Relaxed structures from a DFT study of β-Ga2O3 (C2/m) with Tl on 8.33% of the Ga sites (3.2×10²¹ cm⁻³); periodic array of neutral dopants, site beside 6 O, at the undoped r2SCAN lattice

They can include metastable forms, forms that only their symmetry keeps from distorting, and reference structures, such as a clean host or a free molecule. Many lattices were held, and may come from another functional.

A doped cell (11 Ga, 18 O and 1 Tl atoms), relaxed in r2SCAN on the undoped crystal's lattice:
30
Lattice="-1.3886 0 5.6408 6.1282 4.5596 0.0024 -6.1282 4.5596 -0.0024" pbc="T T T"
O 1.911 3.04 0.288
O -4.092 4.548 0.313
O 2.036 6.091 0.315
Ga -2.197 1.566 1.013
Ga -2.197 4.513 1.013
Tl -2.192 7.599 1.238
O -0.072 7.599 1.334
O -0.298 1.49 1.407
O -0.298 4.589 1.407
Ga 0.649 3.04 1.664
Ga -5.316 4.597 1.687
Ga 0.812 6.042 1.69
O -2.574 3.04 2.192
O 3.389 4.809 2.32
O -2.739 5.83 2.317
O 1.229 3.04 3.417
O -4.984 4.547 3.467
O 1.144 6.092 3.469
Ga -2.091 3.04 3.959
Ga 4.033 4.623 4.025
Ga -2.095 6.016 4.023
O -1.162 7.599 4.138
O -1.069 1.547 4.273
O -1.069 4.532 4.273
Ga 0.824 1.524 4.586
Ga 0.824 4.555 4.586
Ga 0.766 7.599 4.597
O -3.41 3.04 5.277
O 2.69 4.675 5.278
O -3.439 5.964 5.276

A doped cell (11 Ga, 18 O and 1 Tl atoms), relaxed in r2SCAN on the undoped crystal's lattice:
30
Lattice="-1.3886 0 5.6408 6.1282 4.5596 0.0024 -6.1282 4.5596 -0.0024" pbc="T T T"
O 2.147 3.04 0.256
O -4.103 4.549 0.351
O 2.025 6.09 0.354
Ga -2.256 1.491 1.051
Ga -2.256 4.589 1.051
Ga -2.19 7.599 1.051
O -0.404 1.318 1.304
O -0.404 4.762 1.304
O -0.31 7.599 1.393
Tl 0.654 3.04 1.701
Ga -5.411 4.513 1.676
Ga 0.717 6.126 1.678
O -2.54 3.04 2.201
O 3.493 4.54 2.221
O -2.635 6.099 2.219
O -4.924 4.55 3.438
O 1.205 6.089 3.44
O 1.393 3.04 3.588
Ga -2.096 3.04 3.988
Ga 4.041 4.568 3.978
Ga -2.087 6.072 3.976
O -1.049 1.533 4.212
O -1.049 4.547 4.212
O -1.087 7.599 4.259
Ga 0.86 1.508 4.609
Ga 0.86 4.571 4.609
Ga 0.821 7.599 4.594
O -3.42 3.04 5.292
O 2.727 4.595 5.296
O -3.401 6.044 5.294
